Relaxed structures: LiGaSi

In LiGaSi, a fraction x of the Si atoms was replaced by Ge. Every composition used one cell of 12 atoms with 4 of these sites, and the atoms and the lattice relaxed.

LiGaSi (F-43m), relaxed in optB86b-vdW (VASP):
{"group": "F-43m", "cell": {"a": 5.857}, "sites": [["Ga", "4d", 0.25, 0.25, 0.75], ["Li", "4a", 0, 0, 0], ["Si", "4b", 0, 0, 0.5]]}

LiGaSi (F-43m), relaxed in r2SCAN (GPAW):
{"group": "F-43m", "cell": {"a": 5.865}, "sites": [["Ga", "4d", 0.25, 0.25, 0.75], ["Li", "4a", 0, 0, 0], ["Si", "4b", 0, 0, 0.5]]}

LiGaSi (F-43m), relaxed in vdW-DF-C09 (SIESTA):
{"group": "F-43m", "cell": {"a": 5.868}, "sites": [["Ga", "4d", 0.25, 0.25, 0.75], ["Li", "4a", 0, 0, 0], ["Si", "4b", 0, 0, 0.5]]}

Li2Ga2SiGe (P-4m2), relaxed in optB86b-vdW (VASP):
{"group": "P-4m2", "cell": {"a": 4.192, "c": 5.93}, "sites": [["Ga", "2g", 0, 0.5, 0.2445], ["Ge", "1d", 0, 0, 0.5], ["Li", "1a", 0, 0, 0], ["Li", "1c", 0.5, 0.5, 0.5], ["Si", "1b", 0.5, 0.5, 0]]}

Li2Ga2SiGe (P-4m2), relaxed in r2SCAN (GPAW):
{"group": "P-4m2", "cell": {"a": 4.181, "c": 5.914}, "sites": [["Ga", "2g", 0, 0.5, 0.2461], ["Ge", "1d", 0, 0, 0.5], ["Li", "1a", 0, 0, 0], ["Li", "1c", 0.5, 0.5, 0.5], ["Si", "1b", 0.5, 0.5, 0]]}

Li2Ga2SiGe (P-4m2), relaxed in vdW-DF-C09 (SIESTA):
{"group": "P-4m2", "cell": {"a": 4.197, "c": 5.933}, "sites": [["Ga", "2g", 0, 0.5, 0.2454], ["Ge", "1d", 0, 0, 0.5], ["Li", "1a", 0, 0, 0], ["Li", "1c", 0.5, 0.5, 0.5], ["Si", "1b", 0.5, 0.5, 0]]}

LiGaGe (F-43m), relaxed in PBEsol (GPAW):
{"group": "F-43m", "cell": {"a": 5.974}, "sites": [["Ga", "4d", 0.25, 0.25, 0.75], ["Ge", "4b", 0, 0, 0.5], ["Li", "4a", 0, 0, 0]]}

LiGaGe (F-43m), relaxed in optB86b-vdW (VASP):
{"group": "F-43m", "cell": {"a": 6.014}, "sites": [["Ga", "4d", 0.25, 0.25, 0.75], ["Ge", "4b", 0, 0, 0.5], ["Li", "4a", 0, 0, 0]]}

LiGaGe (F-43m), relaxed in r2SCAN (GPAW):
{"group": "F-43m", "cell": {"a": 5.965}, "sites": [["Ga", "4d", 0.25, 0.25, 0.75], ["Ge", "4b", 0, 0, 0.5], ["Li", "4a", 0, 0, 0]]}

LiGaGe (F-43m), relaxed in vdW-DF-C09 (SIESTA):
{"group": "F-43m", "cell": {"a": 6.01}, "sites": [["Ga", "4d", 0.25, 0.25, 0.75], ["Ge", "4b", 0, 0, 0.5], ["Li", "4a", 0, 0, 0]]}
